Hexagonal SnGe2C from first principles

The starting structure is that of Ge (P6_3/mmc), with 1/4 of the Ge replaced by Sn and 1/4 of the Ge replaced by C in one ordered arrangement.

How was it computed?
PBE: plane-wave DFT (our DFT code), gave the structure
PET-OMAD-S: machine-learned potential, relaxed for itself
r2SCAN: meta-GGA DFT (VASP), relaxed for itself
AM05: plane-wave DFT (VASP), relaxed for itself

Computing times, on virtual CPUs of a shared Intel Xeon (Granite Rapids) server
Method | k-points | One run
PBE (our DFT code) | 12×12×3 | 2.1 min on 1 CPU
AM05 (VASP) | 12×12×3 | not given
r2SCAN (VASP) | 12×12×3 | not given
HSE06 (VASP) | 7×7×2 | not given
PET-OMAD-S | n/a | under 1 s on 1 CPU
One run is the wall time to compute the 8-atom cell from scratch, at fixed geometry with those k-points, plus any analysis of its bands, orbitals and charges, which differs between methods.

The formation energy's elemental references include diamond-cubic C.

Where are the atoms?
The crystal is hexagonal (P-6m2). Its primitive cell in POSCAR format:
SnGe2C
1.0
3.8237 0 0
-1.9118 3.3114 0
0 0 12.7019
C Ge Sn
2 4 2
Direct
0 0 0.3303
0 0 0.6697
0 0 0.1723
0 0 0.8277
0.3333 0.6667 0.0968
0.3333 0.6667 0.9032
0.6667 0.3333 0.3851
0.6667 0.3333 0.6149

Sn has 3 C at 2.31 Å.

What does the calculation predict?
Formation energy (eV/atom): PBE gives 0.484, PET-OMAD-S gives 0.446, r2SCAN gives 0.463, AM05 gives 0.491
Volume per atom (Å³): PBE gives 20.10, PET-OMAD-S gives 19.18, r2SCAN gives 19.53, AM05 gives 19.30
Bulk modulus (GPa): PET-OMAD-S gives 88
Shear modulus (GPa): PET-OMAD-S gives 54
Highest TO phonon at Γ (cm⁻¹): PBE gives 605, PET-OMAD-S gives 661

It has no band gap in PBE.

What is known of its stability?
At 0 K, PBE finds no imaginary vibration at the zone centre. In PBE it is unstable against its elements.